Crystal record: Cu4Ge (P4/nbm)

This crystal was derived from Au4Ge (P4/nbm) by replacing Au by Cu.

How was it computed?
r2SCAN: meta-GGA DFT (VASP), gave the structure
HSE06: hybrid DFT (our DFT code), relaxed for itself
PBEsol: plane-wave DFT (VASP), relaxed for itself

Computing times, on virtual CPUs of a shared AMD EPYC server
Method | k-points | One run
r2SCAN (VASP) | 6×6×6 | not given
PBEsol (VASP) | 6×6×6 | not given
r2SCAN+SOC (our DFT code) | 6×6×6 | 58 s on 2 CPUs
HSE06 (our DFT code) | 6×6×6 | 35 s on 8 CPUs
HSEsol (our DFT code) | 6×6×6 | 43 s on 6 CPUs
One run is the wall time to compute the 10-atom cell from scratch, at fixed geometry with those k-points, plus any analysis of its bands, orbitals and charges, which differs between methods.

Optical values are for the mean permittivity over polarisations, from direct transitions, broadened by 0.1 eV or more, and lack excitons, local fields and phonons. They have a k-mesh of their own (10×10×10), which can leave them a few per cent off. Free electrons have Gaussian fillings of 0.2 eV here, and an assumed damping of 0.1 eV. In tests on known metals, the reflectance of orange or red light was typically 5 points off, but up to 30 in coloured ones such as copper and gold. In tests on known crystals, the index and extinction at 193 nm were typically 0.1 off, and at times 0.6. HSE06 tends to make a metal's bands too wide and its moments too large, so a GGA is often nearer to measurement.

What does the calculation predict?
Formation energy (eV/atom): r2SCAN gives 0.155, HSE06 gives 0.135, PBEsol gives 0.136
Volume per atom (Å³): r2SCAN gives 13.38, HSE06 gives 13.83, PBEsol gives 13.20
Reflectance at 589 nm (%): r2SCAN gives 72.7, PBEsol gives 72.9
Refractive index at 589 nm: r2SCAN gives 2.45, PBEsol gives 2.13
Extinction coefficient at 193 nm: r2SCAN gives 2.07, PBEsol gives 2.01

It has no band gap in r2SCAN, and the states at the Fermi level are mainly Cu d and Cu p. It has none in HSE06 or HSEsol either. The machine-learned potential PET-OMAD-S has no result, as it relaxes the crystal to another structure.

What is known of its stability?
In r2SCAN it is unstable against its elements.

Where are the atoms?
The crystal is tetragonal (P4/nbm). Its primitive cell in fractional coordinates:
a, b, c = 5.064, 5.064, 5.219 Å; α, β, γ = 90°, 90°, 90°
Ge 0 0 0
Ge 0.5 0.5 0
Cu 0.8327 0.6673 0.2994
Cu 0.6673 0.8327 0.7006
Cu 0.3327 0.8327 0.2994
Cu 0.1673 0.6673 0.7006
Cu 0.1673 0.3327 0.2994
Cu 0.3327 0.1673 0.7006
Cu 0.6673 0.1673 0.2994
Cu 0.8327 0.3327 0.7006